Relaxed structures: CaLa4Ag5

Films of CaLa4Ag5 with (110) faces were cut to different thicknesses. Each has the bulk's composition, and bare surfaces. The in-plane lattice was held at the bulk's, and all atoms relaxed.

CaLa4Ag5 (P4/mmm), relaxed in PBEsol:
{"group": "P4/mmm", "cell": {"a": 3.717, "c": 18.843}, "sites": [["Ag", "1d", 0.5, 0.5, 0.5], ["Ag", "2h", 0.5, 0.5, 0.0965], ["Ag", "2h", 0.5, 0.5, 0.2974], ["Ca", "1a", 0, 0, 0], ["La", "2g", 0, 0, 0.1963], ["La", "2g", 0, 0, 0.3989]]}

The (110) surface of CaLa4Ag5 (P4/mmm), 5.2 Å film, relaxed in r2SCAN:
20
Lattice="19.0213 0 0 0 5.357 0 0 0 15.6145" pbc="T T F"
La 3.864 2.678 6.378
La 7.632 2.678 6.358
La 11.39 2.678 6.358
La 15.157 2.678 6.378
Ca 0 2.678 6.474
Ag 5.744 0 6.815
Ag 9.511 0 6.83
Ag 13.277 0 6.815
Ag 1.993 0 6.866
Ag 17.029 0 6.866
Ag 1.993 2.678 8.749
Ag 17.029 2.678 8.749
Ag 5.744 2.678 8.8
Ag 9.511 2.678 8.784
Ag 13.277 2.678 8.8
Ca 0 0 9.14
La 3.864 0 9.236
La 15.157 0 9.236
La 7.632 0 9.257
La 11.39 0 9.257

The (110) surface of CaLa4Ag5 (P4/mmm), 5.2 Å film, relaxed in PBEsol:
20
Lattice="18.84 0 0 0 5.2567 0 0 0 15.6145" pbc="T T F"
La 7.574 2.628 6.336
La 11.266 2.628 6.336
La 3.845 2.628 6.365
La 14.995 2.628 6.365
Ca 0 2.628 6.469
Ag 2.001 0 6.911
Ag 5.706 0 6.868
Ag 9.42 0 6.872
Ag 13.134 0 6.868
Ag 16.839 0 6.911
Ag 2.001 2.628 8.704
Ag 5.706 2.628 8.747
Ag 9.42 2.628 8.743
Ag 13.134 2.628 8.747
Ag 16.839 2.628 8.704
Ca 0 0 9.145
La 3.845 0 9.249
La 14.995 0 9.249
La 7.574 0 9.279
La 11.266 0 9.279

The (110) surface of CaLa4Ag5 (P4/mmm), 7.8 Å film, relaxed in r2SCAN:
30
Lattice="19.0213 0 0 0 5.357 0 0 0 18.229" pbc="T T F"
La 3.845 2.678 6.408
La 7.613 2.678 6.397
La 11.408 2.678 6.397
La 15.177 2.678 6.408
Ag 5.697 0 6.638
Ag 9.511 0 6.635
Ag 13.324 0 6.638
Ca 0 2.678 6.608
Ag 1.84 0 6.674
Ag 17.182 0 6.674
Ca 0 0 9.115
La 3.756 0 9.115
La 7.594 0 9.115
La 11.428 0 9.115
La 15.265 0 9.115
Ag 2.065 2.678 9.115
Ag 5.656 2.678 9.115
Ag 9.511 2.678 9.115
Ag 13.365 2.678 9.115
Ag 16.956 2.678 9.115
Ag 1.84 0 11.555
Ag 5.697 0 11.591
Ag 9.511 0 11.594
Ag 13.324 0 11.591
Ag 17.182 0 11.555
Ca 0 2.678 11.621
La 3.845 2.678 11.821
La 7.613 2.678 11.832
La 11.408 2.678 11.832
La 15.177 2.678 11.821

The (110) surface of CaLa4Ag5 (P4/mmm), 7.8 Å film, relaxed in PBEsol:
30
Lattice="18.84 0 0 0 5.2567 0 0 0 18.229" pbc="T T F"
La 3.814 2.628 6.442
La 7.553 2.628 6.434
La 11.287 2.628 6.434
La 15.026 2.628 6.442
Ca 0 2.628 6.605
Ag 1.85 0 6.717
Ag 5.65 0 6.682
Ag 9.42 0 6.672
Ag 13.19 0 6.682
Ag 16.99 0 6.717
Ca 0 0 9.115
La 3.735 0 9.115
La 7.53 0 9.115
La 11.31 0 9.115
La 15.105 0 9.115
Ag 2.038 2.628 9.115
Ag 5.607 2.628 9.115
Ag 9.42 2.628 9.115
Ag 13.233 2.628 9.115
Ag 16.802 2.628 9.115
Ag 1.85 0 11.512
Ag 5.65 0 11.547
Ag 13.19 0 11.547
Ag 16.99 0 11.512
Ag 9.42 0 11.557
Ca 0 2.628 11.624
La 3.814 2.628 11.787
La 7.553 2.628 11.795
La 11.287 2.628 11.795
La 15.026 2.628 11.787

The (110) surface of CaLa4Ag5 (P4/mmm), 10.5 Å film, relaxed in r2SCAN:
40
Lattice="19.0213 0 0 0 5.357 0 0 0 20.8435" pbc="T T F"
La 7.621 2.678 6.246
La 11.4 2.678 6.246
La 3.818 2.678 6.322
La 15.204 2.678 6.322
Ca 0 2.678 6.483
Ag 5.708 0 6.712
Ag 9.511 0 6.717
Ag 13.313 0 6.712
Ag 1.87 0 6.791
Ag 17.151 0 6.791
Ag 5.731 2.678 8.757
Ag 9.511 2.678 8.751
Ag 13.29 2.678 8.757
Ag 1.967 2.678 8.86
Ag 17.054 2.678 8.86
Ca 0 0 9.22
La 3.812 0 9.227
La 7.618 0 9.238
La 11.403 0 9.238
La 15.209 0 9.227
Ca 0 2.678 11.624
La 3.812 2.678 11.617
La 7.618 2.678 11.606
La 11.403 2.678 11.606
La 15.209 2.678 11.617
Ag 1.967 0 11.984
Ag 17.054 0 11.984
Ag 5.731 0 12.086
Ag 9.511 0 12.093
Ag 13.29 0 12.086
Ag 1.87 2.678 14.052
Ag 5.708 2.678 14.132
Ag 9.511 2.678 14.126
Ag 13.313 2.678 14.132
Ag 17.151 2.678 14.052
Ca 0 0 14.36
La 3.818 0 14.522
La 15.204 0 14.522
La 7.621 0 14.597
La 11.4 0 14.597

The (110) surface of CaLa4Ag5 (P4/mmm), 10.5 Å film, relaxed in PBEsol:
40
Lattice="18.84 0 0 0 5.2567 0 0 0 20.8435" pbc="T T F"
La 7.557 2.628 6.309
La 11.283 2.628 6.309
La 3.79 2.628 6.383
La 15.05 2.628 6.383
Ca 0 2.628 6.476
Ag 5.662 0 6.826
Ag 9.42 0 6.822
Ag 13.178 0 6.826
Ag 1.896 0 6.875
Ag 16.944 0 6.875
Ag 9.42 2.628 8.749
Ag 1.922 2.628 8.84
Ag 5.687 2.628 8.757
Ag 13.153 2.628 8.757
Ag 16.918 2.628 8.84
Ca 0 0 9.232
La 3.779 0 9.307
La 7.548 0 9.325
La 11.292 0 9.325
La 15.061 0 9.307
La 3.779 2.628 11.537
La 7.548 2.628 11.519
La 11.292 2.628 11.519
La 15.061 2.628 11.537
Ca 0 2.628 11.612
Ag 1.922 0 12.003
Ag 16.918 0 12.003
Ag 5.687 0 12.086
Ag 9.42 0 12.094
Ag 13.153 0 12.086
Ag 1.896 2.628 13.969
Ag 5.662 2.628 14.017
Ag 9.42 2.628 14.022
Ag 13.178 2.628 14.017
Ag 16.944 2.628 13.969
Ca 0 0 14.367
La 3.79 0 14.461
La 7.557 0 14.534
La 11.283 0 14.534
La 15.05 0 14.461
